TlSiTe3 (C2/m)

TlSiTe3 was modelled from InSiTe3 (C2/m) by replacing In by Tl.

How was it computed?
We optimised the atoms and lattice with plane-wave r2SCAN+D3(BJ) in VASP, keeping the symmetry. We then ran LDA (GPAW) on the result. For comparison we relaxed it with rev-vdW-DF2 (VASP).

Computing times, on virtual CPUs of a shared AMD EPYC server
Method | k-points | One run
r2SCAN+D3(BJ) (VASP) | 5×5×4 | not given
r2SCAN+D3(BJ) (GPAW) | 5×5×4 | 18 min on 8 CPUs
rev-vdW-DF2 (VASP) | 5×5×4 | not given
LDA (GPAW) | 5×5×4 | 6.1 min on 2 CPUs
r2SCAN (VASP) | 5×5×4 | not given
One run is the wall time to compute the 10-atom cell from scratch, at fixed geometry with those k-points, plus any analysis of its bands, orbitals and charges, which differs between methods.

The density of states is a broadened average over interpolated bands, and can be 20% or more from the value at the Fermi level itself.

Where are the atoms?
The crystal is monoclinic (C2/m). Its primitive cell in extended XYZ format, in Å:
10
Lattice="3.5872 -6.2022 -0.0193 3.5872 6.2022 -0.0193 -2.3819 0 7.2822" pbc="T T T"
Si 1.197 0 6.092
Si 3.596 0 1.151
Tl 3.587 -4.138 -0.019
Tl 3.587 4.138 -0.019
Te 1.23 0 1.958
Te 3.563 0 5.286
Te 0.005 2.053 5.31
Te 4.788 -2.053 1.934
Te 4.788 2.053 1.934
Te 0.005 -2.053 5.31

What does the calculation predict?
Property | r2SCAN+D3(BJ) | rev-vdW-DF2 | LDA
Formation energy (eV/atom) | −0.099 | −0.029 | n/a
Volume per atom (Å³) | 32.35 | 31.91 | n/a
Density of states at E_F (states/eV per atom) | 0.29 | 0.55 | 0.43

It has no band gap in r2SCAN+D3(BJ), and the states at the Fermi level are mainly Te p.